Relaxed structures: Mg2CdZn2O5

In Mg2CdZn2O5, one Zn atom in 10 (site 1 of 2) was replaced by Mn, Cu or Hg. All runs used one cell of 50 atoms, in which the atoms and the lattice relaxed.

Mg2CdZn2O5 (Imm2), relaxed in HSE06:
{"group": "Imm2", "cell": {"a": 3.297, "b": 3.301, "c": 23.268}, "sites": [["Cd", "2a", 0, 0, 0.7997], ["Mg", "2a", 0, 0, 0.0028], ["Mg", "2a", 0, 0, 0.1917], ["O", "2b", 0, 0.5, 0.1451], ["O", "2b", 0, 0.5, 0.3609], ["O", "2b", 0, 0.5, 0.5494], ["O", "2b", 0, 0.5, 0.7385], ["O", "2b", 0, 0.5, 0.9563], ["Zn", "2a", 0, 0, 0.4085], ["Zn", "2a", 0, 0, 0.5972]]}

Mn substituting for Zn (site 1 of 2) in Mg2CdZn2O5 (Imm2), 1 in 10, spin-polarized, relaxed in HSE06:
50
Lattice="-3.3066 -6.6037 0 6.613 -3.3018 0 -1.6532 4.9528 11.6541" pbc="T T T"
Mg 0 -6.604 0.073
Mg 3.302 -6.609 0.082
Mg 0.003 -3.311 0.079
Mg 3.303 -3.293 0.079
Mg 0.004 0.006 0.082
O 3.306 -8.255 1.17
O 0.004 -4.958 1.162
O 3.307 -4.95 1.154
O -0.001 -1.654 1.154
O 3.302 -1.645 1.162
Zn 1.65 -8.253 2.272
Zn -1.65 -4.954 2.272
Zn 1.656 -4.954 2.271
Zn 4.96 -4.953 2.266
Zn 1.651 -1.65 2.271
O 1.652 -6.602 3.385
O -1.652 -3.301 3.379
O 1.653 -3.302 3.382
O 4.958 -3.303 3.379
O 1.654 -0.002 3.385
Mg 0 -6.604 4.469
Mg 3.308 -6.601 4.461
Mg -0.001 -3.303 4.463
Mg 3.308 -3.301 4.463
Mg -0.002 -0.003 4.461
O 3.315 -4.95 5.549
O -0.008 -1.654 5.549
O 0 1.651 5.541
O 0.002 -4.951 5.556
O 3.305 -1.652 5.556
Cd -1.661 -4.936 6.97
Cd 1.663 -4.942 6.971
Cd -1.653 -1.651 6.985
Cd 1.643 -1.662 6.971
Cd -1.646 1.634 6.97
O -1.633 -3.3 8.41
O 1.653 -3.302 8.409
O -1.673 -0.001 8.41
O 1.596 0.003 8.37
O 5.017 -0.003 8.37
Zn 0.009 -3.283 9.529
Zn -3.315 -0.019 9.529
Zn -0.022 0.005 9.52
Mn 3.307 0 9.5
Zn 0.022 3.297 9.52
O -3.307 -1.665 10.644
O 0 -1.637 10.644
O 0 1.651 10.64
O 3.304 -1.691 10.664
O 3.309 1.691 10.664

Mn substituting for Zn (site 1 of 2) in Mg2CdZn2O5 (Imm2), 1 in 10, spin-polarized, relaxed in PBEsol:
50
Lattice="-3.3036 -6.6026 0 6.6066 -3.301 0 -1.6515 4.9518 11.578" pbc="T T T"
Mg 0 -6.602 0.07
Mg 3.298 -6.607 0.072
Mg 0.003 -3.308 0.071
Mg 3.3 -3.295 0.071
Mg 0.005 0.005 0.072
O 3.308 -4.951 1.146
O -0.005 -1.652 1.146
O 3.303 -8.253 1.156
O 0.001 -4.954 1.153
O 3.302 -1.649 1.153
Zn 1.65 -8.252 2.253
Zn -1.65 -4.953 2.253
Zn 1.655 -4.951 2.25
Zn 4.955 -4.952 2.254
Zn 1.649 -1.651 2.25
O 1.651 -6.6 3.346
O -1.65 -3.302 3.345
O 1.652 -3.301 3.345
O 4.954 -3.301 3.345
O 1.652 -0.002 3.346
Mg 0 -6.602 4.437
Mg 3.304 -6.601 4.432
Mg 0 -3.304 4.435
Mg 3.303 -3.298 4.435
Mg 0 -0.002 4.432
O -0.001 -4.954 5.525
O 3.305 -4.95 5.515
O -0.002 -1.653 5.515
O 3.304 -1.649 5.525
O 0 1.651 5.511
Cd 1.657 -4.953 6.939
Cd -1.659 -4.948 6.94
Cd -1.652 -1.651 6.941
Cd 1.646 -1.65 6.939
Cd -1.644 1.647 6.94
O -1.645 -3.302 8.367
O 1.652 -3.301 8.364
O -1.658 0.001 8.367
O 1.64 0.001 8.375
O 4.967 -0.001 8.375
Zn 0.003 -3.274 9.449
Zn -3.307 -0.027 9.449
Zn -0.015 0.004 9.462
Mn 3.303 0 9.48
Zn 0.015 3.297 9.462
O -3.303 -1.66 10.562
O 3.302 -1.678 10.555
O -0.001 -1.642 10.562
O 0 1.651 10.561
O 3.305 1.678 10.555

Mn substituting for Zn (site 1 of 2) in Mg2CdZn2O5 (Imm2), 1 in 10, spin-polarized, relaxed in r2SCAN:
50
Lattice="-3.2977 -6.5877 0 6.5953 -3.2938 0 -1.6488 4.9408 11.6514" pbc="T T T"
Mg 0 -6.588 0.074
Mg 3.293 -6.593 0.082
Mg 0.003 -3.302 0.078
Mg 3.295 -3.285 0.078
Mg 0.004 0.005 0.082
O 3.298 -8.235 1.169
O 0.004 -4.946 1.162
O 3.299 -4.938 1.155
O -0.001 -1.65 1.155
O 3.294 -1.642 1.162
Zn 1.645 -8.233 2.267
Zn -1.646 -4.942 2.267
Zn 1.651 -4.941 2.266
Zn 4.946 -4.941 2.263
Zn 1.646 -1.646 2.266
O 1.647 -6.586 3.374
O -1.648 -3.294 3.368
O 1.649 -3.294 3.372
O 4.945 -3.294 3.368
O 1.65 -0.002 3.374
Mg 0 -6.588 4.461
Mg 3.299 -6.585 4.452
Mg -0.001 -3.296 4.455
Mg 3.299 -3.292 4.455
Mg -0.001 -0.003 4.452
O 0.001 -4.94 5.546
O 3.306 -4.938 5.538
O -0.008 -1.65 5.538
O 3.296 -1.648 5.546
O 0 1.647 5.529
Cd -1.658 -4.923 6.974
Cd 1.658 -4.931 6.974
Cd 1.64 -1.657 6.974
Cd -1.649 -1.647 6.987
Cd -1.64 1.63 6.974
O -1.63 -3.292 8.426
O 1.649 -3.294 8.424
O -1.668 -0.002 8.426
O 1.596 0.003 8.39
O 5 -0.003 8.39
Zn 0.008 -3.273 9.532
Zn -3.306 -0.021 9.532
Zn -0.021 0.005 9.525
Mn 3.298 0 9.511
Zn 0.021 3.289 9.525
O -3.298 -1.661 10.642
O 0 -1.633 10.642
O 0 1.647 10.638
O 3.295 -1.686 10.657
O 3.3 1.686 10.657

Cu substituting for Zn (site 1 of 2) in Mg2CdZn2O5 (Imm2), 1 in 10, spin-polarized, relaxed in HSE06:
50
Lattice="-3.3236 -6.6348 0 6.6471 -3.3173 0 -1.6617 4.976 11.4744" pbc="T T T"
Mg 3.331 -6.637 0.04
Mg -0.014 -3.314 0.047
Mg 3.338 -3.321 0.047
Mg -0.008 0.002 0.04
Mg 0 -6.635 0.081
O 3.323 -8.293 1.119
O -0.002 -4.966 1.132
O 3.337 -4.98 1.118
O -0.013 -1.654 1.118
O 3.326 -1.669 1.132
Zn 1.666 -8.295 2.225
Zn -1.666 -4.974 2.225
Zn 1.67 -4.972 2.217
Zn 4.985 -4.976 2.235
Zn 1.653 -1.663 2.217
O 1.663 -6.633 3.321
O -1.661 -3.319 3.334
O 1.662 -3.317 3.325
O 4.985 -3.316 3.334
O 1.661 -0.002 3.321
Mg 0 -6.635 4.391
Mg 3.32 -6.637 4.398
Mg 0.004 -3.324 4.402
Mg 3.32 -3.31 4.402
Mg 0.003 0.003 4.398
O -0.004 -4.986 5.483
O 3.309 -4.977 5.469
O 0.014 -1.658 5.469
O 3.328 -1.649 5.483
O 0 1.659 5.484
Cd 1.658 -4.999 6.897
Cd -1.662 -1.659 6.859
Cd 1.666 -1.636 6.897
Cd 4.987 -1.64 6.903
Cd 1.661 1.64 6.903
O -1.66 -3.309 8.273
O 1.662 -3.317 8.269
O -1.664 -0.009 8.273
O 1.635 0 8.351
O 5.012 0 8.351
Zn 0.002 -3.289 9.358
Zn -3.325 -0.029 9.358
Zn -0.034 0.002 9.403
Cu 3.324 0 9.377
Zn 0.034 3.315 9.403
O 3.322 -1.685 10.417
O 3.325 1.685 10.417
O -3.314 -1.66 10.485
O -0.01 -1.657 10.485
O 0 1.659 10.49

Cu substituting for Zn (site 1 of 2) in Mg2CdZn2O5 (Imm2), 1 in 10, spin-polarized, relaxed in PBEsol:
50
Lattice="-3.3284 -6.646 0 6.6561 -3.3227 0 -1.6639 4.9843 11.357" pbc="T T T"
Mg 3.334 -6.646 0.029
Mg -0.015 -3.316 0.038
Mg 3.342 -3.329 0.038
Mg -0.006 0 0.029
Mg 0 -6.646 0.085
O 3.328 -8.307 1.106
O -0.003 -4.969 1.126
O 3.344 -4.99 1.109
O -0.016 -1.656 1.109
O 3.331 -1.677 1.126
Zn 1.67 -8.312 2.198
Zn -1.671 -4.98 2.198
Zn 1.675 -4.979 2.189
Zn 4.992 -4.984 2.212
Zn 1.653 -1.667 2.189
O 1.666 -6.645 3.269
O -1.664 -3.324 3.29
O 1.664 -3.323 3.277
O 4.992 -3.322 3.29
O 1.662 -0.001 3.269
Mg 0 -6.646 4.338
Mg 3.323 -6.65 4.352
Mg 0.006 -3.331 4.356
Mg 3.322 -3.315 4.356
Mg 0.005 0.004 4.352
O -0.007 -4.997 5.427
O 3.304 -4.985 5.414
O 0.024 -1.661 5.414
O 3.335 -1.649 5.427
O 0 1.661 5.435
Cd 1.651 -5.019 6.842
Cd -1.664 -1.662 6.784
Cd 1.677 -1.627 6.842
Cd 4.99 -1.631 6.848
Cd 1.667 1.631 6.848
O -1.66 -3.312 8.195
O 1.664 -3.323 8.193
O -1.668 -0.011 8.195
O 1.641 0 8.299
O 5.015 0 8.299
Zn 0.001 -3.28 9.254
Zn -3.329 -0.044 9.254
Zn -0.041 0.005 9.305
Cu 3.328 0 9.334
Zn 0.042 3.318 9.305
O 3.326 -1.703 10.29
O 3.33 1.704 10.29
O -3.313 -1.668 10.368
O -0.015 -1.656 10.368
O 0 1.661 10.372

Cu substituting for Zn (site 1 of 2) in Mg2CdZn2O5 (Imm2), 1 in 10, spin-polarized, relaxed in r2SCAN:
50
Lattice="-3.3203 -6.6307 0 6.6405 -3.3153 0 -1.6601 4.973 11.4307" pbc="T T T"
Mg 3.327 -6.633 0.036
Mg -0.014 -3.312 0.045
Mg 3.335 -3.319 0.045
Mg -0.007 0.002 0.036
Mg 0 -6.631 0.086
O 3.32 -8.288 1.113
O -0.002 -4.96 1.13
O 3.336 -4.978 1.112
O -0.016 -1.653 1.112
O 3.323 -1.67 1.13
Zn 1.665 -8.292 2.212
Zn -1.665 -4.97 2.212
Zn 1.671 -4.968 2.202
Zn 4.98 -4.973 2.224
Zn 1.649 -1.663 2.202
O 1.662 -6.629 3.295
O -1.66 -3.317 3.312
O 1.66 -3.315 3.3
O 4.98 -3.314 3.312
O 1.658 -0.002 3.295
Mg 0 -6.631 4.362
Mg 3.316 -6.634 4.374
Mg 0.005 -3.323 4.378
Mg 3.315 -3.307 4.378
Mg 0.004 0.003 4.374
O 3.3 -4.974 5.438
O 0.021 -1.657 5.438
O -0.006 -4.984 5.451
O 3.326 -1.647 5.451
O 0 1.658 5.456
Cd -1.66 -1.658 6.83
Cd 1.651 -5.003 6.88
Cd 1.669 -1.627 6.88
Cd 4.979 -1.632 6.887
Cd 1.661 1.632 6.887
O -1.657 -3.305 8.254
O 1.66 -3.315 8.251
O -1.664 -0.011 8.254
O 1.631 0 8.348
O 5.009 0 8.348
Zn 0.002 -3.276 9.323
Zn -3.322 -0.04 9.323
Zn -0.04 0.004 9.374
Cu 3.32 0 9.378
Zn 0.04 3.311 9.374
O -3.307 -1.662 10.446
O -0.013 -1.653 10.446
O 3.319 -1.696 10.372
O 3.322 1.696 10.372
O 0 1.658 10.451

Hg substituting for Zn (site 1 of 2) in Mg2CdZn2O5 (Imm2), 1 in 10, relaxed in HSE06:
50
Lattice="-3.3205 -6.6295 0 6.6406 -3.3146 0 -1.66 4.972 11.6811" pbc="T T T"
Mg 0 -6.629 0.094
Mg 3.298 -6.644 0.117
Mg 0.014 -3.338 0.108
Mg 3.306 -3.291 0.108
Mg 0.022 0.014 0.117
O 3.32 -8.287 1.212
O 0.014 -4.987 1.191
O 3.323 -4.965 1.164
O -0.003 -1.664 1.164
O 3.307 -1.642 1.191
Zn 1.651 -8.285 2.29
Zn -1.651 -4.974 2.29
Zn 1.668 -4.976 2.288
Zn 4.98 -4.972 2.273
Zn 1.652 -1.654 2.288
O 1.657 -6.625 3.397
O -1.657 -3.311 3.382
O 1.66 -3.315 3.39
O 4.977 -3.318 3.382
O 1.663 -0.004 3.397
Mg 0 -6.629 4.478
Mg 3.323 -6.622 4.459
Mg -0.004 -3.317 4.461
Mg 3.324 -3.312 4.461
Mg -0.003 -0.007 4.459
O 3.342 -4.963 5.542
O -0.021 -1.666 5.542
O 0 1.657 5.517
O 0.002 -4.968 5.559
O 3.318 -1.662 5.559
Cd -1.68 -4.915 6.951
Cd 1.679 -4.939 6.953
Cd -1.66 -1.657 6.989
Cd 1.641 -1.69 6.953
Cd -1.64 1.6 6.951
O 1.443 0.011 8.284
O 5.198 -0.011 8.284
O -1.598 -3.306 8.423
O 1.66 -3.315 8.42
O -1.722 -0.008 8.423
Zn 0.027 -3.239 9.55
Zn -3.348 -0.076 9.55
Zn -0.076 0.019 9.546
Hg 3.32 0 9.516
Zn 0.076 3.296 9.546
O -3.317 -1.704 10.686
O -0.004 -1.61 10.686
O 0 1.657 10.677
O 3.312 -1.836 10.778
O 3.328 1.836 10.778

Hg substituting for Zn (site 1 of 2) in Mg2CdZn2O5 (Imm2), 1 in 10, relaxed in PBEsol:
50
Lattice="-3.3188 -6.626 0 6.6372 -3.3128 0 -1.6592 4.9694 11.624" pbc="T T T"
Mg 0 -6.626 0.096
Mg 3.297 -6.638 0.116
Mg 0.013 -3.333 0.106
Mg 3.305 -3.293 0.106
Mg 0.022 0.012 0.116
O 3.318 -8.282 1.212
O 0.013 -4.983 1.192
O 3.322 -4.963 1.166
O -0.003 -1.663 1.166
O 3.305 -1.643 1.192
Zn 1.65 -8.281 2.277
Zn -1.65 -4.971 2.277
Zn 1.668 -4.973 2.275
Zn 4.978 -4.969 2.262
Zn 1.65 -1.653 2.275
O 1.656 -6.622 3.369
O -1.657 -3.31 3.354
O 1.659 -3.313 3.362
O 4.975 -3.316 3.354
O 1.663 -0.004 3.369
Mg 3.321 -6.618 4.435
Mg -0.004 -3.317 4.436
Mg 3.323 -3.309 4.436
Mg -0.002 -0.008 4.435
Mg 0 -6.626 4.455
O 0.002 -4.965 5.534
O 3.34 -4.96 5.515
O -0.021 -1.666 5.515
O 3.317 -1.66 5.534
O 0 1.656 5.49
Cd -1.68 -4.903 6.923
Cd 1.676 -4.932 6.924
Cd 1.643 -1.694 6.924
Cd -1.639 1.59 6.923
Cd -1.659 -1.657 6.959
O 1.421 0.013 8.244
O 5.216 -0.012 8.244
O -1.595 -3.301 8.397
O 1.659 -3.313 8.393
O -1.724 -0.012 8.397
Hg 3.319 0 9.448
Zn 0.029 -3.231 9.505
Zn -3.348 -0.082 9.505
Zn -0.082 0.021 9.505
Zn 0.082 3.292 9.505
O -3.315 -1.708 10.628
O -0.004 -1.605 10.628
O 0 1.656 10.618
O 3.31 -1.846 10.719
O 3.327 1.847 10.719

Hg substituting for Zn (site 1 of 2) in Mg2CdZn2O5 (Imm2), 1 in 10, relaxed in r2SCAN:
50
Lattice="-3.3141 -6.613 0 6.6273 -3.3061 0 -1.6566 4.9596 11.6804" pbc="T T T"
Mg 0 -6.613 0.101
Mg 3.293 -6.625 0.12
Mg 0.012 -3.327 0.11
Mg 3.301 -3.286 0.11
Mg 0.021 0.012 0.12
O 3.313 -8.266 1.214
O 0.013 -4.973 1.194
O 3.317 -4.952 1.169
O -0.003 -1.66 1.169
O 3.3 -1.64 1.194
Zn 1.648 -8.264 2.287
Zn -1.648 -4.962 2.287
Zn 1.665 -4.962 2.286
Zn 4.97 -4.959 2.272
Zn 1.648 -1.651 2.286
O 1.653 -6.608 3.388
O -1.655 -3.304 3.373
O 1.657 -3.306 3.382
O 4.968 -3.309 3.373
O 1.661 -0.005 3.388
Mg 3.316 -6.604 4.45
Mg -0.002 -0.008 4.45
Mg 0 -6.613 4.472
Mg -0.005 -3.31 4.452
Mg 3.319 -3.303 4.452
O 3.337 -4.95 5.532
O -0.023 -1.663 5.532
O 0 1.653 5.504
O 0.001 -4.955 5.551
O 3.312 -1.657 5.551
Cd -1.68 -4.889 6.953
Cd 1.675 -4.92 6.954
Cd -1.657 -1.653 6.994
Cd 1.638 -1.692 6.954
Cd -1.634 1.583 6.953
O 1.402 0.013 8.282
O 5.225 -0.013 8.282
O -1.586 -3.296 8.444
O 1.657 -3.306 8.439
O -1.728 -0.011 8.444
Hg 3.314 0 9.476
Zn 0.032 -3.226 9.563
Zn -3.346 -0.08 9.563
Zn -0.089 0.02 9.559
Zn 0.089 3.286 9.559
O -3.31 -1.704 10.692
O -0.004 -1.603 10.692
O 0 1.653 10.681
O 3.305 -1.835 10.781
O 3.323 1.836 10.781
